Crystal record: CoPt2Ni (Pmm2)

This crystal was derived from CoPd2Ni (Pmm2; itself made from Co by substitution) by replacing Pd by Pt.

Method
VASP relaxed the cell in PBE, with PBE PAW potentials (Co, Ni, Pt), a 450 eV cutoff, Gaussian smearing of 0.1 eV. A copy was also relaxed with the machine-learned potential MACE-MPA-0.

Computing times, on virtual CPUs of a shared server
Method | k-points | One run
PBE (VASP) | 15×11×7 | 4.2 min on 1 CPU
r2SCAN (VASP) | 15×11×7 | 17 min on 4 CPUs
MACE-MPA-0 | n/a | under 1 s on 1 CPU
One run is the wall time to compute the 4-atom cell from scratch, at fixed geometry with those k-points, plus any analysis of its bands, orbitals and charges, which differs between methods.

The plasma energy is the unscreened one, from the bands' slopes on the Fermi surface, which was sampled on a fine grid of its own, and not on the k-mesh. It is not the plasmon's energy, which is shifted by transitions between bands. Among metals that have been measured, Drude fits to optical data mostly come within 10% of such values for simple and noble metals. They are up to about 40% lower for transition metals and their compounds, and lower still for strongly correlated ones. The mean over directions is a root mean square. Spin-orbit coupling can matter with Pt: in tests on metals with 5d elements, it lowered the plasma energy by 5% typically and 17% at most. Bulk CoPt2Ni was computed with parallel spins. At its relaxed geometry under PBE, one antiparallel start ends about 55 meV per magnetic atom higher, and no other order was tried.

Structure
Orthorhombic, Pmm2 (No. 25), with a = 2.692 Å, b = 3.745 Å, c = 5.364 Å
Co 1d (1/2, 1/2, 0.255)
Ni 1a (0, 0, 0.494)
Pt 1a (0, 0, 0.020), 1d (1/2, 1/2, 0.731)

Stability
At 0 K, MACE-MPA-0 finds no imaginary vibration in a supercell of 64 atoms.

Properties
Property | Method and value
Formation energy (eV/atom) | PBE gives −0.056, MACE-MPA-0 gives −0.059
Spin moment per atom (μB) | PBE gives 0.82
Volume per atom (Å³) | PBE gives 13.52, MACE-MPA-0 gives 13.60
Drude plasma energy (mean over directions), in eV | PBE gives 5.69

It has no band gap in PBE, and the states at the Fermi level are mainly Co d, Pt d and Ni d.

Experiment
A sample of this composition has been made, with a cell that fits P4/mmm (Woolley et al., 1960).